Relaxed structures: HfTi4N5

The amount of Zr in HfTi4N5 was varied, by putting it in place of one Hf atom in cells of 60 and 40 atoms. In each cell the atoms and the lattice relaxed.

HfTi4N5 (I4/m), relaxed in PBEsol (Quantum ESPRESSO):
{"group": "I4/m", "cell": {"a": 6.76, "c": 4.281}, "sites": [["Hf", "2a", 0, 0, 0], ["N", "2b", 0, 0, 0.5], ["N", "8h", 0.1016, 0.6951, 0], ["Ti", "8h", 0.0974, 0.6968, 0.5]]}

HfTi4N5 (I4/m), relaxed in TPSS (VASP):
{"group": "I4/m", "cell": {"a": 6.821, "c": 4.316}, "sites": [["Hf", "2a", 0, 0, 0], ["N", "2b", 0, 0, 0.5], ["N", "8h", 0.1015, 0.6962, 0], ["Ti", "8h", 0.0972, 0.697, 0.5]]}

Zr substituting for Hf in HfTi4N5 (I4/m), 16.7% Zr, relaxed in PBEsol (Quantum ESPRESSO):
{"group": "C2/m", "cell": {"a": 9.567, "b": 12.847, "c": 9.559, "beta": 90.02}, "sites": [["Hf", "2d", 0, 0.5, 0.5], ["Hf", "4g", 0, 0.3337, 0], ["Hf", "4h", 0, 0.1666, 0.5], ["N", "2b", 0, 0.5, 0], ["N", "2c", 0, 0, 0.5], ["N", "4g", 0, 0.1681, 0], ["N", "4h", 0, 0.3333, 0.5], ["N", "4i", 0.1017, 0.5, 0.2967], ["N", "4i", 0.1025, 0, 0.7947], ["N", "4i", 0.2031, 0.5, 0.6018], ["N", "4i", 0.2053, 0, 0.1026], ["N", "8j", 0.1016, 0.3332, 0.7967], ["N", "8j", 0.1017, 0.1667, 0.2967], ["N", "8j", 0.2031, 0.1667, 0.6016], ["N", "8j", 0.2033, 0.3333, 0.1018], ["Ti", "4i", 0.1027, 0.5, 0.7993], ["Ti", "4i", 0.103, 0, 0.2993], ["Ti", "4i", 0.2007, 0, 0.6025], ["Ti", "4i", 0.2008, 0.5, 0.1028], ["Ti", "8j", 0.1028, 0.1664, 0.8], ["Ti", "8j", 0.1032, 0.3333, 0.3], ["Ti", "8j", 0.1999, 0.1664, 0.1026], ["Ti", "8j", 0.2001, 0.3334, 0.6029], ["Zr", "2a", 0, 0, 0]]}

Zr substituting for Hf in HfTi4N5 (I4/m), 25% Zr, relaxed in PBEsol (Quantum ESPRESSO):
{"group": "I4/m", "cell": {"a": 9.568, "c": 8.561}, "sites": [["Hf", "2b", 0, 0, 0.5], ["Hf", "4d", 0, 0.5, 0.25], ["N", "4c", 0, 0.5, 0], ["N", "4e", 0, 0, 0.2518], ["N", "8h", 0.1017, 0.2033, 0.5], ["N", "8h", 0.1024, 0.2054, 0], ["N", "16i", 0.1015, 0.7033, 0.2498], ["Ti", "8h", 0.1026, 0.7009, 0.5], ["Ti", "8h", 0.1029, 0.7012, 0], ["Ti", "16i", 0.103, 0.2003, 0.2494], ["Zr", "2a", 0, 0, 0]]}

Zr substituting for Hf in HfTi4N5 (I4/m), 25% Zr, relaxed in TPSS (VASP):
{"group": "I4/m", "cell": {"a": 9.656, "c": 8.635}, "sites": [["Hf", "2b", 0, 0, 0.5], ["Hf", "4d", 0, 0.5, 0.25], ["N", "4c", 0, 0.5, 0], ["N", "4e", 0, 0, 0.2521], ["N", "8h", 0.1012, 0.2028, 0.5], ["N", "8h", 0.102, 0.205, 0], ["N", "16i", 0.101, 0.7027, 0.2498], ["Ti", "8h", 0.1025, 0.7007, 0.5], ["Ti", "8h", 0.1029, 0.7009, 0], ["Ti", "16i", 0.1031, 0.2001, 0.2495], ["Zr", "2a", 0, 0, 0]]}
